Relaxed structures: HfNbO4

Hydrostatic pressure was applied to HfNbO4. The atoms and the lattice relaxed at each pressure.

HfNbO4 (I-4m2), relaxed in AM05 (VASP):
{"group": "I-4m2", "cell": {"a": 3.968, "c": 10.208}, "sites": [["Hf", "2c", 0, 0.5, 0.25], ["Nb", "2a", 0, 0, 0], ["O", "4e", 0, 0, 0.2025], ["O", "4f", 0, 0.5, 0.0425]]}

HfNbO4 (I-4m2), relaxed in vdW-DF3-opt2 (Quantum ESPRESSO):
{"group": "I-4m2", "cell": {"a": 3.999, "c": 10.177}, "sites": [["Hf", "2c", 0, 0.5, 0.25], ["Nb", "2a", 0, 0, 0], ["O", "4e", 0, 0, 0.2042], ["O", "4f", 0, 0.5, 0.0407]]}

HfNbO4 (I-4m2), relaxed in SCAN (VASP):
{"group": "I-4m2", "cell": {"a": 3.957, "c": 10.471}, "sites": [["Hf", "2c", 0, 0.5, 0.25], ["Nb", "2a", 0, 0, 0], ["O", "4e", 0, 0, 0.2021], ["O", "4f", 0, 0.5, 0.0488]]}

HfNbO4 (I-4m2), at 4 GPa, relaxed in r2SCAN (our DFT code):
{"group": "I-4m2", "cell": {"a": 3.973, "c": 10.115}, "sites": [["Hf", "2c", 0, 0.5, 0.25], ["Nb", "2a", 0, 0, 0], ["O", "4e", 0, 0, 0.204], ["O", "4f", 0, 0.5, 0.0404]]}

HfNbO4 (I-4m2), at 4 GPa, relaxed in PBEsol (our DFT code):
{"group": "I-4m2", "cell": {"a": 3.977, "c": 9.95}, "sites": [["Hf", "2c", 0, 0.5, 0.25], ["Nb", "2a", 0, 0, 0], ["O", "4e", 0, 0, 0.206], ["O", "4f", 0, 0.5, 0.037]]}

HfNbO4 (I-4m2), at 4 GPa, relaxed in AM05 (VASP):
{"group": "I-4m2", "cell": {"a": 3.967, "c": 9.956}, "sites": [["Hf", "2c", 0, 0.5, 0.25], ["Nb", "2a", 0, 0, 0], ["O", "4e", 0, 0, 0.2059], ["O", "4f", 0, 0.5, 0.0382]]}

HfNbO4 (I-4m2), at 4 GPa, relaxed in vdW-DF3-opt2 (Quantum ESPRESSO):
{"group": "I-4m2", "cell": {"a": 3.995, "c": 9.936}, "sites": [["Hf", "2c", 0, 0.5, 0.25], ["Nb", "2a", 0, 0, 0], ["O", "4e", 0, 0, 0.2075], ["O", "4f", 0, 0.5, 0.0367]]}

HfNbO4 (I-4m2), at 4 GPa, relaxed in SCAN (VASP):
{"group": "I-4m2", "cell": {"a": 3.953, "c": 10.272}, "sites": [["Hf", "2c", 0, 0.5, 0.25], ["Nb", "2a", 0, 0, 0], ["O", "4e", 0, 0, 0.2043], ["O", "4f", 0, 0.5, 0.0461]]}

HfNbO4 (I-4m2), at 8 GPa, relaxed in r2SCAN (our DFT code):
{"group": "I-4m2", "cell": {"a": 3.969, "c": 9.91}, "sites": [["Hf", "2c", 0, 0.5, 0.25], ["Nb", "2a", 0, 0, 0], ["O", "4e", 0, 0, 0.2069], ["O", "4f", 0, 0.5, 0.037]]}

HfNbO4 (I-4m2), at 8 GPa, relaxed in PBEsol (our DFT code):
{"group": "I-4m2", "cell": {"a": 3.977, "c": 9.689}, "sites": [["Hf", "2c", 0, 0.5, 0.25], ["Nb", "2a", 0, 0, 0], ["O", "4e", 0, 0, 0.2101], ["O", "4f", 0, 0.5, 0.0321]]}

HfNbO4 (I-4m2), at 8 GPa, relaxed in AM05 (VASP):
{"group": "I-4m2", "cell": {"a": 3.963, "c": 9.732}, "sites": [["Hf", "2c", 0, 0.5, 0.25], ["Nb", "2a", 0, 0, 0], ["O", "4e", 0, 0, 0.2092], ["O", "4f", 0, 0.5, 0.0342]]}

HfNbO4 (I-4m2), at 8 GPa, relaxed in vdW-DF3-opt2 (Quantum ESPRESSO):
{"group": "I-4m2", "cell": {"a": 3.996, "c": 9.659}, "sites": [["Hf", "2c", 0, 0.5, 0.25], ["Nb", "2a", 0, 0, 0], ["O", "4e", 0, 0, 0.212], ["O", "4f", 0, 0.5, 0.0314]]}

HfNbO4 (I-4m2), at 8 GPa, relaxed in SCAN (VASP):
{"group": "I-4m2", "cell": {"a": 3.961, "c": 9.983}, "sites": [["Hf", "2c", 0, 0.5, 0.25], ["Nb", "2a", 0, 0, 0], ["O", "4e", 0, 0, 0.2082], ["O", "4f", 0, 0.5, 0.041]]}

HfNbO4 (I-4m2), at 12 GPa, relaxed in r2SCAN (our DFT code):
{"group": "I-4m2", "cell": {"a": 3.97, "c": 9.666}, "sites": [["Hf", "2c", 0, 0.5, 0.25], ["Nb", "2a", 0, 0, 0], ["O", "4e", 0, 0, 0.2108], ["O", "4f", 0, 0.5, 0.0324]]}

HfNbO4 (I-4m2), at 12 GPa, relaxed in PBEsol (our DFT code):
{"group": "I-4m2", "cell": {"a": 3.99, "c": 9.252}, "sites": [["Hf", "2c", 0, 0.5, 0.25], ["Nb", "2a", 0, 0, 0], ["O", "4e", 0, 0, 0.2196], ["O", "4f", 0, 0.5, 0.021]]}

HfNbO4 (I-4m2), at 12 GPa, relaxed in AM05 (VASP):
{"group": "I-4m2", "cell": {"a": 3.967, "c": 9.449}, "sites": [["Hf", "2c", 0, 0.5, 0.25], ["Nb", "2a", 0, 0, 0], ["O", "4e", 0, 0, 0.2143], ["O", "4f", 0, 0.5, 0.0283]]}

HfNbO4 (I-4m2), at 12 GPa, relaxed in vdW-DF3-opt2 (Quantum ESPRESSO):
{"group": "I-4m2", "cell": {"a": 4.009, "c": 9.183}, "sites": [["Hf", "2c", 0, 0.5, 0.25], ["Nb", "2a", 0, 0, 0], ["O", "4e", 0, 0, 0.223], ["O", "4f", 0, 0.5, 0.0185]]}

HfNbO4 (I-4m2), at 12 GPa, relaxed in SCAN (VASP):
{"group": "I-4m2", "cell": {"a": 3.965, "c": 9.724}, "sites": [["Hf", "2c", 0, 0.5, 0.25], ["Nb", "2a", 0, 0, 0], ["O", "4e", 0, 0, 0.2123], ["O", "4f", 0, 0.5, 0.0364]]}

HfNbO4 (I-4m2), at 16 GPa, relaxed in r2SCAN (our DFT code):
{"group": "I-4m2", "cell": {"a": 3.988, "c": 9.167}, "sites": [["Hf", "2c", 0, 0.5, 0.25], ["Nb", "2a", 0, 0, 0], ["O", "4e", 0, 0, 0.2222], ["O", "4f", 0, 0.5, 0.0188]]}

HfNbO4 (I-4m2), at 16 GPa, relaxed in PBEsol (our DFT code):
{"group": "I-4m2", "cell": {"a": 3.986, "c": 8.978}, "sites": [["Hf", "2c", 0, 0.5, 0.25], ["Nb", "2a", 0, 0, 0], ["O", "4e", 0, 0, 0.2265], ["O", "4f", 0, 0.5, 0.0138]]}

HfNbO4 (I-4m2), at 16 GPa, relaxed in AM05 (VASP):
{"group": "I-4m2", "cell": {"a": 3.977, "c": 9.001}, "sites": [["Hf", "2c", 0, 0.5, 0.25], ["Nb", "2a", 0, 0, 0], ["O", "4e", 0, 0, 0.2255], ["O", "4f", 0, 0.5, 0.0156]]}

HfNbO4 (I-4m2), at 16 GPa, relaxed in vdW-DF3-opt2 (Quantum ESPRESSO):
{"group": "I-4m2", "cell": {"a": 4.0, "c": 8.969}, "sites": [["Hf", "2c", 0, 0.5, 0.25], ["Nb", "2a", 0, 0, 0], ["O", "4e", 0, 0, 0.2281], ["O", "4f", 0, 0.5, 0.0132]]}

HfNbO4 (I-4m2), at 16 GPa, relaxed in SCAN (VASP):
{"group": "I-4m2", "cell": {"a": 3.996, "c": 9.075}, "sites": [["Hf", "2c", 0, 0.5, 0.25], ["Nb", "2a", 0, 0, 0], ["O", "4e", 0, 0, 0.2272], ["O", "4f", 0, 0.5, 0.0183]]}
